Crystal record: ZrSi2CGe2 (Cm)

This crystal was built from SnSi2CGe2 (Cm; itself made from SiGe by substitution) by replacing Sn by Zr.

Method
r2SCAN: meta-GGA DFT (VASP), gave the structure
PET-OMAD-S: machine-learned potential, relaxed for itself

Computing times, on virtual CPUs of a shared server
Method | k-points | One run
r2SCAN (VASP) | 10×10×7 | not given
r2SCAN (GPAW) | 10×10×7 | 7.1 min on 8 CPUs
PET-OMAD-S | n/a | under 1 s on 1 CPU
One run is the wall time to compute the 6-atom cell from scratch, at fixed geometry with those k-points, plus any analysis of its bands, orbitals and charges, which differs between methods.

The cell's proportions changed by 27% as it relaxed. A machine-learned potential finds that this structure, once disturbed, distorts and gains at least 46 meV per atom. The density of states is a broadened average over interpolated bands, and can be 20% or more from the value at the Fermi level itself. In a related crystal, the density of states at E_F still moved on a denser k-mesh. The formation energy's elemental references include diamond-cubic C.

Structure
The crystal is monoclinic (Cm). Its primitive cell in fractional coordinates:
a, b, c = 6.909, 6.909, 5.8 Å; α, β, γ = 116.12°, 116.12°, 25.89°
C 0.4769 0.4769 0.7443
Si 0.9978 0.9978 0.9371
Si 0.3618 0.3618 0.4152
Ge 0.8559 0.8559 0.0863
Ge 0.1695 0.1695 0.3491
Zr 0.638 0.638 0.718

Properties
Formation energy (eV/atom): r2SCAN gives 0.101, PET-OMAD-S gives 0.106
Volume per atom (Å³): r2SCAN gives 17.97, PET-OMAD-S gives 17.72
Bulk modulus (GPa): PET-OMAD-S gives 100
Density of states at E_F (states/eV per atom): r2SCAN gives 0.29

It has no band gap in r2SCAN, and the states at the Fermi level are mainly Zr d.

Stability
At 0 K, PET-OMAD-S finds a vibration that is very soft or unstable. In r2SCAN it is unstable against its elements.